Relaxed structures: SbB2NAs2

Hydrostatic pressure was applied to SbB2NAs2. The atoms and the lattice relaxed at each pressure.

SbB2NAs2 (Imm2), unstable to distortion according to a learned potential, relaxed in r2SCAN+D3(BJ) (VASP):
{"group": "Imm2", "cell": {"a": 2.843, "b": 3.314, "c": 19.209}, "sites": [["As", "2a", 0, 0, 0.0382], ["As", "2a", 0, 0, 0.3997], ["B", "2b", 0, 0.5, 0.3344], ["B", "2b", 0, 0.5, 0.9754], ["N", "2a", 0, 0, 0.7938], ["Sb", "2b", 0, 0.5, 0.7085]]}

SbB2NAs2 (Imm2), unstable to distortion according to a learned potential, relaxed in rev-vdW-DF2 (VASP):
{"group": "Imm2", "cell": {"a": 2.84, "b": 3.349, "c": 19.385}, "sites": [["As", "2a", 0, 0, 0.0395], ["As", "2a", 0, 0, 0.3993], ["B", "2b", 0, 0.5, 0.3333], ["B", "2b", 0, 0.5, 0.9766], ["N", "2a", 0, 0, 0.7942], ["Sb", "2b", 0, 0.5, 0.7072]]}

SbB2NAs2 (Imm2), at 1 GPa, relaxed in r2SCAN+D3(BJ) (VASP):
{"group": "Imm2", "cell": {"a": 2.833, "b": 3.305, "c": 19.096}, "sites": [["As", "2b", 0, 0.5, 0.0391], ["As", "2b", 0, 0.5, 0.3998], ["B", "2a", 0, 0, 0.3341], ["B", "2a", 0, 0, 0.9761], ["N", "2b", 0, 0.5, 0.7934], ["Sb", "2a", 0, 0, 0.7075]]}

SbB2NAs2 (Imm2), at 1 GPa, relaxed in rev-vdW-DF2 (VASP):
{"group": "Imm2", "cell": {"a": 2.831, "b": 3.338, "c": 19.271}, "sites": [["As", "2b", 0, 0.5, 0.0404], ["As", "2b", 0, 0.5, 0.3994], ["B", "2a", 0, 0, 0.333], ["B", "2a", 0, 0, 0.9772], ["N", "2b", 0, 0.5, 0.7938], ["Sb", "2a", 0, 0, 0.7062]]}

SbB2NAs2 (Imm2), at 2 GPa, relaxed in r2SCAN+D3(BJ) (VASP):
{"group": "Imm2", "cell": {"a": 2.823, "b": 3.295, "c": 19.002}, "sites": [["As", "2a", 0, 0, 0.0399], ["As", "2a", 0, 0, 0.3999], ["B", "2b", 0, 0.5, 0.3338], ["B", "2b", 0, 0.5, 0.9766], ["N", "2a", 0, 0, 0.7931], ["Sb", "2b", 0, 0.5, 0.7066]]}

SbB2NAs2 (Imm2), at 2 GPa, relaxed in rev-vdW-DF2 (VASP):
{"group": "Imm2", "cell": {"a": 2.822, "b": 3.326, "c": 19.176}, "sites": [["As", "2b", 0, 0.5, 0.0412], ["As", "2b", 0, 0.5, 0.3995], ["B", "2a", 0, 0, 0.3327], ["B", "2a", 0, 0, 0.9777], ["N", "2b", 0, 0.5, 0.7935], ["Sb", "2a", 0, 0, 0.7053]]}

SbB2NAs2 (Imm2), at 3 GPa, relaxed in r2SCAN+D3(BJ) (VASP):
{"group": "Imm2", "cell": {"a": 2.813, "b": 3.285, "c": 18.921}, "sites": [["As", "2a", 0, 0, 0.0406], ["As", "2a", 0, 0, 0.4], ["B", "2b", 0, 0.5, 0.3336], ["B", "2b", 0, 0.5, 0.9771], ["N", "2a", 0, 0, 0.7929], ["Sb", "2b", 0, 0.5, 0.7058]]}

SbB2NAs2 (Imm2), at 3 GPa, relaxed in rev-vdW-DF2 (VASP):
{"group": "Imm2", "cell": {"a": 2.812, "b": 3.315, "c": 19.094}, "sites": [["As", "2b", 0, 0.5, 0.0419], ["As", "2b", 0, 0.5, 0.3996], ["B", "2a", 0, 0, 0.3325], ["B", "2a", 0, 0, 0.9782], ["N", "2b", 0, 0.5, 0.7933], ["Sb", "2a", 0, 0, 0.7046]]}
